Relaxed structures: Ca2PI

In Ca2PI, every I atom was replaced by Cl or Br. Each began in the structure of Ca2PI, and the atoms and the lattice relaxed within its symmetry.

Ca2PCl (R-3m), relaxed in LDA (Quantum ESPRESSO):
{"group": "R-3m", "cell": {"a": 4.073, "c": 19.49}, "sites": [["Ca", "6c", 0, 0, 0.2401], ["Cl", "3a", 0, 0, 0], ["P", "3b", 0, 0, 0.5]]}

Ca2PBr (R-3m), relaxed in LDA (Quantum ESPRESSO):
{"group": "R-3m", "cell": {"a": 4.117, "c": 20.357}, "sites": [["Br", "3a", 0, 0, 0], ["Ca", "6c", 0, 0, 0.2362], ["P", "3b", 0, 0, 0.5]]}

Ca2PBr (R-3m), held on the lattice of Ca2PI, relaxed in LDA (Quantum ESPRESSO):
{"group": "R-3m", "cell": {"a": 4.188, "c": 21.558}, "sites": [["Br", "3a", 0, 0, 0], ["Ca", "6c", 0, 0, 0.2336], ["P", "3b", 0, 0, 0.5]]}
